Relaxed structures: Li2CrO4

One point defect at a time was put into Li2CrO4: O vacancy (2-fold site); Li vacancy (6-fold site); Li interstitial. The perfect cell has 28 atoms. Its lattice was held, and the atoms relaxed.

A neutral O vacancy (2-fold site) in Li2CrO4 (Cmcm), 28-atom cell, spin-polarized, relaxed in PBEsol:
27
Lattice="5.6625 0 0 -2.8313 -4.2185 -6.2367 2.8313 4.2185 -6.2367" pbc="T T T"
O 4.014 0.458 -10.914
O 0.098 -2.09 -9.205
Li 3.093 0.047 -9.168
O 2.94 2.096 -9.101
O 1.518 -0.238 -7.868
Li 5.859 1.427 -7.89
Cr 0.152 -1.184 -7.847
O 4.519 -0.145 -7.818
Li 3.028 -2.792 -7.702
Cr 2.983 3.034 -7.745
O 0.109 -2.123 -6.491
O 2.929 2.128 -6.387
Li 2.98 0.014 -6.318
O 2.925 -2.017 -5.963
O 5.942 1.912 -5.984
Cr 1.821 -2.16 -4.678
Li 4.432 -1.796 -4.678
O 1.251 -0.33 -4.678
O 4.262 0.182 -4.678
Cr 5.738 0.926 -4.678
Li 2.047 2.87 -4.678
O 2.925 -2.017 -3.392
O 5.942 1.912 -3.371
Li 2.98 0.014 -3.037
O 1.518 -0.238 -1.487
O 4.519 -0.145 -1.537
Li 3.093 0.047 -0.187

A neutral Li vacancy (6-fold site) in Li2CrO4 (Cmcm), 28-atom cell, spin-polarized, relaxed in PBEsol:
{"group": "C2/m", "cell": {"a": 15.059, "b": 5.663, "c": 8.437, "beta": 124.07}, "sites": [["Cr", "4i", 0.1267, 0.5, 0.4905], ["Cr", "4i", 0.1285, 0, 0.9836], ["Li", "2c", 0, 0, 0.5], ["Li", "4i", 0.1246, 0, 0.2866], ["Li", "4i", 0.1256, 0.5, 0.8003], ["Li", "4i", 0.2438, 0.5, 0.248], ["O", "4i", 0.0167, 0, 0.7651], ["O", "4i", 0.0192, 0.5, 0.2764], ["O", "4i", 0.2328, 0, 0.971], ["O", "4i", 0.233, 0.5, 0.4813], ["O", "8j", 0.127, 0.2661, 0.6086], ["O", "8j", 0.1329, 0.2287, 0.1062]]}

A neutral Li interstitial in Li2CrO4 (Cmcm), 28-atom cell, spin-polarized, relaxed in PBEsol:
29
Lattice="5.6625 0 0 -2.8313 -4.2185 -6.2367 2.8313 4.2185 -6.2367" pbc="T T T"
O 1.409 0.371 -10.914
O 4.254 0.372 -10.914
O 0 -1.991 -9.379
Li 2.831 0.131 -9.232
O 2.832 2.076 -8.946
Cr 0 -1.15 -7.942
O 1.324 -0.155 -7.856
O 4.338 -0.156 -7.855
Li 2.831 -2.777 -7.801
Li 5.662 1.442 -7.791
Cr 2.831 3.069 -7.65
O 0.001 -2.142 -6.646
Li 0 -4.088 -6.36
Li 2.831 0.002 -6.21
O 2.831 2.227 -6.213
O 2.832 -2.013 -6.028
O 5.663 2.012 -5.952
Cr 2.832 -2.929 -4.678
Li 0.002 -1.779 -4.678
O 1.358 -0.007 -4.678
O 4.304 -0.005 -4.678
Cr 5.662 0.924 -4.678
Li 4.024 2.739 -4.678
Li 7.301 2.739 -4.678
O 5.663 2.012 -3.403
O 2.832 -2.013 -3.327
Li 2.831 0.002 -3.146
O 1.324 -0.155 -1.499
O 4.338 -0.156 -1.5
